Ti2SnN (P63/mmc)

The starting structure is a calculated one, made by putting other elements into a structure from the Materials Project or the Crystallography Open Database and relaxing it with the learned potential PET-OMat.

Our DFT code relaxed the cell in r2SCAN, with our DFT code's soft PAW datasets, plane waves to 500 eV, Gaussian smearing of 0.1 eV. A copy was also relaxed with the hybrid HSE06 (our DFT code) and PBEsol (our DFT code).

Computing times, on virtual CPUs of a shared AMD EPYC server
Method | k-points | One run
r2SCAN (our DFT code) | 14×14×3 | 48 s on 1 CPU
PBEsol (our DFT code) | 14×14×3 | 25 s on 1 CPU
MS-B86bl (VASP) | 14×14×3 | not given
r2SCAN+SOC (our DFT code) | 14×14×3 | 1.8 min on 2 CPUs
HSE06 (our DFT code) | 11×11×3 | 44 s on 6 CPUs
HSE12s (our DFT code) | 11×11×3 | 43 s on 6 CPUs
PBEsol+DMFT (w2dynamics) | 16×16×4 | not given
One run is the wall time to compute the 8-atom cell from scratch, at fixed geometry with those k-points, plus any analysis of its bands, orbitals and charges, which differs between methods. DMFT's k-points and times are for primitive cells, which can have fewer atoms, and one run covers its bands and all the iterations of its loop.

The resistivity is only the part that phonons cause in a perfect, ordered crystal, by the Boltzmann equation with harmonic phonons and no thermal expansion. In tests, half of 74 compounds measured 1.1 to 2 times r2SCAN's value, or 1.2 to 2.1 times PBEsol's, in part from their defects. A quarter measured more, carbides often several times as much, and a few about a third less than was computed. The mean over directions is the inverse of the mean conductivity, and is near a polycrystal's value. HSE06 tends to make a metal's bands too wide and its moments too large, so a GGA is often nearer to measurement.

Formation energy (eV/atom): r2SCAN gives −1.171, HSE06 gives −1.127, PBEsol gives −1.231
Volume per atom (Å³): r2SCAN gives 14.46, HSE06 gives 14.31, PBEsol gives 14.14
Resistivity from phonons at 300 K (mean over directions), in μΩ cm: r2SCAN gives 27.7, PBEsol gives 22.9
Bulk modulus (GPa): PBEsol gives 146

It has no band gap in r2SCAN, and the states at the Fermi level are mainly Ti d. It has none in HSE06 or HSE12s either. Dynamical mean-field theory (PBEsol+DMFT in w2dynamics; U = 4.6 eV and J = 0.57 eV on Ti d; a static U of 6 eV on N p) describes the paramagnet at 600 K. Such results depend on U and J, and some true Mott insulators stay metals. The paramagnet is a Fermi liquid. It has a mass enhancement of 1.2 and no large unscreened d moment.

At 0 K, r2SCAN finds no imaginary vibration in a supercell of 400 atoms.

The crystal is hexagonal (P63/mmc). Its primitive cell in extended XYZ format, in Å:
8
Lattice="3.1565 0 0 -1.5782 2.7336 0 0 0 13.4085" pbc="T T T"
N 0 0 0
N 0 0 6.704
Ti 0 1.822 7.756
Ti 1.578 0.911 5.653
Ti 1.578 0.911 1.051
Ti 0 1.822 12.357
Sn 0 1.822 3.352
Sn 1.578 0.911 10.056